Tetragonal Mg4GaSn5 from first principles

The starting structure is a calculated one from the Alexandria database (agm003642323).

Structure relaxed by r2SCAN in the program VASP. Relaxed separately: PBEsol (VASP) and the machine-learned potential PET-OMAD-S.

Computing times, on virtual CPUs of a shared AMD EPYC server
Method | k-points | One run
r2SCAN (VASP) | 9×9×2 | 3.2 min on 2 CPUs
PBEsol (VASP) | 9×9×2 | 3.3 min on 1 CPU
MS-PBEl (VASP) | 9×9×2 | 3.5 min on 2 CPUs
r2SCAN+rVV10 (VASP) | 9×9×2 | 4.8 min on 4 CPUs
PET-OMAD-S | n/a | under 1 s on 1 CPU
One run is the wall time to compute the 10-atom cell from scratch, at fixed geometry with those k-points, plus any analysis of its bands, orbitals and charges, which differs between methods.

Optical values are for the mean permittivity over polarisations, from direct transitions, broadened by 0.1 eV or more, and lack excitons, local fields and phonons. They have a k-mesh of their own (12×12×4), which can leave them a few per cent off. Free electrons have Gaussian fillings of 0.2 eV here, and an assumed damping of 0.1 eV. In tests on known metals, the reflectance of orange or red light was typically 5 points off, but up to 30 in coloured ones such as copper and gold. In tests on known crystals, the index and extinction at 193 nm were typically 0.1 off, and at times 0.6.

The crystal is tetragonal (P4/mmm). Its primitive cell in JSON:
{"lattice_angstrom": [[2.3567, 0.0, 2.3567], [2.3567, 0.0, -2.3567], [0.0, 21.0286, 0.0]], "species": ["Mg", "Mg", "Mg", "Mg", "Ga", "Sn", "Sn", "Sn", "Sn", "Sn"], "fractional": [[0.0, 0.0, 0.1996], [0.0, 0.0, 0.8004], [0.0, 0.0, 0.3998], [0.0, 0.0, 0.6002], [0.0, 0.0, 0.0], [0.5, 0.5, 0.5], [0.5, 0.5, 0.0996], [0.5, 0.5, 0.9004], [0.5, 0.5, 0.2992], [0.5, 0.5, 0.7008]]}

Formation energy (eV/atom): r2SCAN gives −0.013, PBEsol gives −0.126, PET-OMAD-S gives −0.121
Volume per atom (Å³): r2SCAN gives 23.36, PBEsol gives 23.08, PET-OMAD-S gives 22.89
Reflectance at 589 nm (%): r2SCAN gives 71.3, PBEsol gives 77.1
Refractive index at 589 nm: r2SCAN gives 2.54, PBEsol gives 2.49
Extinction coefficient at 193 nm: r2SCAN gives 2.05, PBEsol gives 1.97
Bulk modulus (GPa): PBEsol gives 50, PET-OMAD-S gives 48

It has no band gap in r2SCAN.

At 0 K, PBEsol finds no imaginary vibration at the zone centre.